Computed properties of ZrAlNb2C3 (Cm)

ZrAlNb2C3 was modelled from Zr2Nb2C3 (C2/m) by replacing 50% of the Zr by Al in an ordered pattern.

Structure relaxed by r2SCAN in our DFT code. Relaxed separately: the hybrid HSE06 (our DFT code) and PBEsol (our DFT code).

Computing times, on virtual CPUs of a shared AMD EPYC server
Method | k-points | One run
r2SCAN (our DFT code) | 13×13×8 | 3.5 min on 1 CPU
PBEsol (our DFT code) | 13×13×8 | 2.4 min on 1 CPU
SCAN (GPAW) | 13×13×8 | not given
HSE06 (our DFT code) | 11×11×7 | 65 s on 8 CPUs
RPA@r2SCAN (VASP) | n/a | not given
One run is the wall time to compute the 7-atom cell from scratch, at fixed geometry with those k-points, plus any analysis of its bands, orbitals and charges, which differs between methods. The RPA's time for a cell covers about twenty starts of its program, on the primitive cell and several k-meshes, which count as one run.

The formation energy's elemental references include diamond-cubic C. HSE06 tends to make a metal's bands too wide and its moments too large, so a GGA is often nearer to measurement. The density of states is a broadened average over interpolated bands, and can be 20% or more from the value at the Fermi level itself.

The crystal is monoclinic (Cm). Its primitive cell in extended XYZ format, in Å:
7
Lattice="5.2412 -1.6002 0.101 5.2412 1.6002 0.101 -1.1665 0 5.3391" pbc="T T T"
C 10.387 0 0.323
C 1.794 0 4.053
C 7.604 0 1.504
Al 3.801 0 0.682
Zr 5.508 0 4.756
Nb 1.015 0 1.929
Nb 8.32 0 3.578

Property | r2SCAN | HSE06 | PBEsol
Formation energy (eV/atom) | −0.451 | −0.433 | −0.379
Volume per atom (Å³) | 12.85 | 12.70 | 12.59
Bulk modulus (GPa) | 192 | n/a | 195
Density of states within 0.4 eV of E_F (states/eV per atom) | 0.34 | 0.26 | 0.36
Shear modulus (GPa) | 106 | n/a | 108
Debye temperature from elasticity (K) | 582 | n/a | 585

It has no band gap in r2SCAN. It has none in HSE06 either. SOGGA11 in the program VASP disagrees on the formation energy, giving −0.629 eV/atom.

At 0 K, PBEsol finds no imaginary vibration at the zone centre. Its r2SCAN energy of mixing from Zr2Nb2C3 and Al2Nb2C3 in the C2/m structure is +46 meV/atom. The RPA's numerical error is about 5 meV per atom in a crystal with a clear gap and 15 in one without, or at times three times that, so it doesn't resolve smaller differences. In RPA@r2SCAN (VASP), at the r2SCAN geometry, this crystal's formation energy from the elements is −0.413 eV/atom, and its energy of mixing from Zr2Nb2C3 and Al2Nb2C3 in the C2/m structure is 39.5 meV/atom.